Relaxed structures: Mg2GeSiO6

In Mg2GeSiO6, a fraction x of the Ge atoms was replaced by Sn. Every composition used one cell of 20 atoms with 2 of these sites, and the atoms and the lattice relaxed.

Mg2SnSiO6 (Cc), relaxed in PBEsol (VASP):
{"group": "Cc", "cell": {"a": 9.781, "b": 8.876, "c": 5.203, "beta": 100.2}, "sites": [["Mg", "4a", 0.0179, 0.0956, 0.82], ["Mg", "4a", 0.4969, 0.2361, 0.8118], ["O", "4a", 0.1087, 0.2491, 0.6641], ["O", "4a", 0.1239, 0.09, 0.2049], ["O", "4a", 0.1302, 0.4182, 0.2311], ["O", "4a", 0.3471, 0.0521, 0.006], ["O", "4a", 0.3684, 0.2398, 0.4457], ["O", "4a", 0.3818, 0.4333, 0.9264], ["Si", "4a", 0.2931, 0.0886, 0.2909], ["Sn", "4a", 0.232, 0.4109, 0.599]]}
